Ga5AlP4Sb2 (Pmm2)

The starting structure is that of GaP (F-43m), with 1/6 of the Ga replaced by Al and 1/3 of the P replaced by Sb in one ordered arrangement.

r2SCAN: meta-GGA DFT (our DFT code), gave the structure
HSE06: hybrid DFT (our DFT code), at the r2SCAN geometry

Computing times, on virtual CPUs of a shared AMD EPYC server
Method | k-points | One run
r2SCAN (our DFT code) | 7×3×5 | 2.1 min on 1 CPU
r2SCAN+SOC (our DFT code) | 7×3×5 | 2.4 min on 2 CPUs
HSE06 (our DFT code) | 4×2×3 | 86 s on 2 CPUs
PBE0 (VASP) | 4×2×3 | not given
One run is the wall time to compute the 12-atom cell from scratch, at fixed geometry with those k-points, plus any analysis of its bands, orbitals and charges, which differs between methods.

Spin-orbit coupling is left out of the properties listed below, though the crystal holds Sb. The formation energy's elemental references include orthorhombic P. For the thermal conductivity, force constants were fitted to randomly displaced supercells, with k-meshes of their own, for the phonons' Boltzmann equation with three-phonon, four-phonon and isotope scattering. The crystal is perfect, ordered and at its 0 K volume, and conduction and scattering by electrons are left out. With r2SCAN or PBEsol, half of about 90 measured crystals came within a fifth and nine in ten within a factor of 2, not counting the softest and most anharmonic, for which no value is given. A random alloy can conduct several times less than an ordered one, and tens of times less if its masses differ widely. A learned potential lacks long-range dipole forces, and is typically 10 to 25% from DFT.

data_Ga5AlP4Sb2
_symmetry_space_group_name_H-M 'Pmm2'
_symmetry_Int_Tables_number 25
_cell_length_a 4.014
_cell_length_b 12.057
_cell_length_c 5.679
_cell_angle_alpha 90
_cell_angle_beta 90
_cell_angle_gamma 90
loop_
_atom_site_label
_atom_site_fract_x
_atom_site_fract_y
_atom_site_fract_z
Al1 0 0.5 0.0156
P1 0 0 0.7465
P2 0 0.3425 0.7527
P3 0.5 0.5 0.2527
Ga1 0 0.17 0.965
Ga2 0.5 0 0.5185
Ga3 0.5 0.3487 0.5166
Sb1 0.5 0.1732 0.2491

At 0 K, r2SCAN finds no imaginary vibration at the zone centre.

Method | Band gap (eV) | Formation energy (eV/atom) | Volume per atom (Å³) | Mean lattice thermal conductivity at 300 K (W/(m K))
r2SCAN | 0.69 | −0.402 | 22.90 | 21.3
HSE06 | 1.04 | n/a | n/a | n/a

In r2SCAN the gap is nearly direct; the valence edge is mainly Sb p and Ga p. PBE0 typically makes a semiconductor's gap 0.5 eV too wide. The hybrid PBE0 in the program VASP disagrees on the band gap, giving 1.70 eV. PBEsol+D3(BJ) in the program VASP disagrees on the band gap, giving 0.30 eV.